Relaxed structures: ScBiSb2Te6

In a sheet of ScBiSb2Te6, one Sb atom in 4 (site 1 of 2) was replaced by Ge, Cd or Pb. All runs used one cell of 20 atoms, in which the atoms and the in-plane lattice relaxed.

Ge substituting for Sb (site 1 of 2) in a sheet of ScBiSb2Te6, 1 in 4, relaxed in PBEsol:
20
Lattice="8.3401 0 0 -4.17 7.3121 0 0 0 20.3218" pbc="T T F"
Te 0 2.264 6.638
Te -2.111 6.311 6.559
Te 2.111 6.311 6.559
Te 4.17 2.304 6.697
Bi 0 4.846 8.056
Bi 4.17 4.859 8.189
Sc 2.079 1.269 8.345
Sc 6.261 1.269 8.345
Te 4.17 0.088 10.127
Te 0 0.167 10.162
Te 2.027 3.53 10.218
Te 6.313 3.53 10.218
Ge 0 2.398 12.148
Sb 4.17 2.39 12.139
Sb -2.082 6.092 12.18
Sb 2.082 6.092 12.18
Te 2.011 1.231 13.799
Te 6.329 1.231 13.799
Te 0 4.778 13.771
Te 4.17 4.85 13.834

Cd substituting for Sb (site 1 of 2) in a sheet of ScBiSb2Te6, 1 in 4, relaxed in PBEsol:
20
Lattice="8.3819 0 0 -4.1909 7.3589 0 0 0 20.3218" pbc="T T F"
Te 0 2.289 6.634
Te -2.149 6.332 6.573
Te 2.149 6.332 6.573
Te 4.191 2.33 6.707
Bi 0 4.875 8.047
Sc 2.088 1.271 8.316
Sc 6.294 1.271 8.316
Bi 4.191 4.902 8.273
Te 4.191 0.089 10.102
Te 0 0.156 10.13
Te -2.007 3.528 10.194
Te 2.007 3.528 10.194
Sb 4.191 2.395 12.109
Sb -2.077 6.148 12.15
Sb 2.077 6.148 12.15
Cd 0 2.459 12.339
Te 2.124 1.167 13.789
Te 6.257 1.167 13.789
Te 4.191 4.885 13.796
Te 0 4.961 13.785

Pb substituting for Sb (site 1 of 2) in a sheet of ScBiSb2Te6, 1 in 4, spin-polarized, relaxed in PBEsol:
20
Lattice="8.4443 0 0 -4.2222 7.4025 0 0 0 20.3218" pbc="T T F"
Te -2.085 6.401 6.551
Te 2.085 6.401 6.551
Te 0 2.298 6.674
Te 4.222 2.284 6.695
Bi 0 4.899 8.074
Bi 4.222 4.932 8.06
Sc 2.105 1.276 8.348
Sc 6.34 1.276 8.348
Te 0 0.058 10.077
Te 4.222 0.089 10.13
Te 2.148 3.608 10.14
Te 6.297 3.608 10.14
Sb 4.222 2.405 12.138
Pb 0 2.451 12.196
Sb -2.095 6.185 12.19
Sb 2.095 6.185 12.19
Te 4.222 4.92 13.809
Te 2.214 1.144 13.891
Te 6.23 1.144 13.891
Te 0 5.058 13.869
